Relaxed structures: TaC

One point defect at a time was put into TaC: C vacancy; C interstitial; O interstitial. The perfect cell has 36 atoms. Its lattice was held, and the atoms relaxed.

A neutral C vacancy in TaC (P63/mmc), 36-atom cell, relaxed in r2SCAN (VASP):
{"group": "R3m", "cell": {"a": 9.422, "c": 16.503}, "sites": [["C", "3a", 0, 0, 0.3608], ["C", "3a", 0, 0, 0.6947], ["C", "9b", 0.1105, 0.221, 0.1951], ["C", "9b", 0.1107, 0.5554, 0.1946], ["C", "9b", 0.111, 0.2219, 0.8605], ["C", "18c", 0.003, 0.3351, 0.6944], ["Ta", "9b", 0.2183, 0.4367, 0.609], ["Ta", "9b", 0.2192, 0.4385, 0.7803], ["Ta", "9b", 0.2194, 0.4389, 0.1111], ["Ta", "9b", 0.2214, 0.4427, 0.9453], ["Ta", "9b", 0.222, 0.444, 0.2776], ["Ta", "9b", 0.2221, 0.111, 0.7766]]}

A neutral C vacancy in TaC (P63/mmc), 36-atom cell, relaxed in PBEsol (VASP):
{"group": "R3m", "cell": {"a": 9.316, "c": 16.591}, "sites": [["C", "3a", 0, 0, 0.361], ["C", "3a", 0, 0, 0.6943], ["C", "9b", 0.1102, 0.2205, 0.195], ["C", "9b", 0.1107, 0.5553, 0.1944], ["C", "9b", 0.1109, 0.2218, 0.8607], ["C", "18c", 0.0032, 0.335, 0.6944], ["Ta", "9b", 0.2178, 0.4356, 0.6093], ["Ta", "9b", 0.2185, 0.4369, 0.7802], ["Ta", "9b", 0.2199, 0.4398, 0.111], ["Ta", "9b", 0.2211, 0.1106, 0.7767], ["Ta", "9b", 0.2217, 0.4434, 0.9451], ["Ta", "9b", 0.2222, 0.4444, 0.2776]]}

A neutral C interstitial in TaC (P63/mmc), 36-atom cell, relaxed in r2SCAN (VASP):
37
Lattice="-4.711 2.7199 -5.5011 -4.711 -2.7199 5.5011 0 5.4398 5.5011" pbc="T T T"
Ta -4.632 2.725 -2.736
C -7.849 0.926 -1.483
C -4.717 0.896 -1.367
C -1.559 0.896 -1.367
C -6.268 3.632 -1.408
C -4.708 6.368 -1.359
C -3.138 3.612 -1.263
Ta -9.347 0.016 -0.02
Ta -6.351 0.016 -0.02
Ta -3.138 0.011 0.002
Ta -4.745 2.693 0.007
Ta -3.138 5.418 0.035
C -7.849 1.167 1.378
C -6.358 1.83 1.382
C -3.138 1.818 1.371
C -4.724 4.51 1.371
Ta -3.138 0.021 2.696
Ta -6.257 5.447 2.729
Ta -6.354 0.005 2.765
Ta -4.73 2.719 2.762
Ta -1.546 2.719 2.762
Ta -7.849 2.84 2.811
Ta -3.138 5.409 2.772
C -4.719 0.913 4.094
C -6.279 3.649 4.142
C -3.138 3.609 4.105
Ta -3.138 0.098 5.418
Ta -6.242 -0.027 5.508
Ta -4.709 2.734 5.501
Ta -1.567 2.734 5.501
C -4.629 -0.89 6.883
C -6.263 1.79 6.872
C -3.138 1.831 6.862
C -7.849 4.33 6.891
C -4.737 4.548 6.865
C -1.539 4.548 6.865
Ta -4.73 2.727 8.23

A neutral C interstitial in TaC (P63/mmc), 36-atom cell, relaxed in PBEsol (VASP):
37
Lattice="-4.6578 2.6892 -5.5305 -4.6578 -2.6892 5.5305 0 5.3784 5.5305" pbc="T T T"
Ta -4.6 2.692 -2.742
C -7.76 0.917 -1.481
C -4.665 0.889 -1.374
C -1.54 0.889 -1.374
C -6.201 3.59 -1.412
C -4.656 6.298 -1.371
C -3.103 3.581 -1.274
Ta -9.259 0.012 -0.025
Ta -6.261 0.012 -0.025
Ta -3.103 0.006 0.004
Ta -4.688 2.668 0.01
Ta -3.103 5.376 0.03
C -7.76 1.11 1.386
C -6.286 1.8 1.388
C -3.103 1.805 1.378
C -4.668 4.467 1.379
Ta -3.103 0.021 2.713
Ta -6.189 5.383 2.74
Ta -6.263 0.002 2.789
Ta -4.671 2.691 2.776
Ta -1.534 2.691 2.776
Ta -7.76 2.782 2.825
Ta -3.103 5.364 2.787
C -4.662 0.901 4.118
C -3.103 3.575 4.122
C -6.207 3.609 4.16
Ta -6.175 -0.021 5.54
Ta -3.103 0.079 5.451
Ta -4.657 2.701 5.527
Ta -1.548 2.701 5.527
C -4.577 -0.889 6.918
C -6.195 1.777 6.909
C -3.103 1.808 6.9
C -7.76 4.319 6.928
C -4.683 4.497 6.903
C -1.523 4.497 6.903
Ta -4.673 2.694 8.27

A neutral O interstitial in TaC (P63/mmc), 36-atom cell, relaxed in r2SCAN (VASP):
{"group": "R3m", "cell": {"a": 9.422, "c": 16.503}, "sites": [["C", "3a", 0, 0, 0.3022], ["C", "3a", 0, 0, 0.6353], ["C", "3a", 0, 0, 0.9943], ["C", "9b", 0.217, 0.1085, 0.4722], ["C", "9b", 0.2195, 0.439, 0.4658], ["C", "9b", 0.2214, 0.1107, 0.137], ["C", "18c", 0.0009, 0.3361, 0.6369], ["O", "3a", 0, 0, 0.9088], ["Ta", "9b", 0.0878, 0.5439, 0.5511], ["Ta", "9b", 0.105, 0.5525, 0.7224], ["Ta", "9b", 0.1082, 0.5541, 0.2192], ["Ta", "9b", 0.1091, 0.2182, 0.7193], ["Ta", "9b", 0.1107, 0.2214, 0.2212], ["Ta", "9b", 0.1108, 0.2215, 0.3869]]}

A neutral O interstitial in TaC (P63/mmc), 36-atom cell, relaxed in PBEsol (VASP):
{"group": "R3m", "cell": {"a": 9.316, "c": 16.591}, "sites": [["C", "3a", 0, 0, 0.303], ["C", "3a", 0, 0, 0.6355], ["C", "3a", 0, 0, 0.9936], ["C", "9b", 0.217, 0.1085, 0.4723], ["C", "9b", 0.22, 0.4399, 0.4662], ["C", "9b", 0.2203, 0.1102, 0.1362], ["C", "18c", 0.0009, 0.3361, 0.6369], ["O", "3a", 0, 0, 0.9095], ["Ta", "9b", 0.0866, 0.5433, 0.5508], ["Ta", "9b", 0.1043, 0.5521, 0.7222], ["Ta", "9b", 0.1089, 0.5544, 0.2195], ["Ta", "9b", 0.1095, 0.2191, 0.7193], ["Ta", "9b", 0.1102, 0.2203, 0.2212], ["Ta", "9b", 0.1105, 0.221, 0.3871]]}
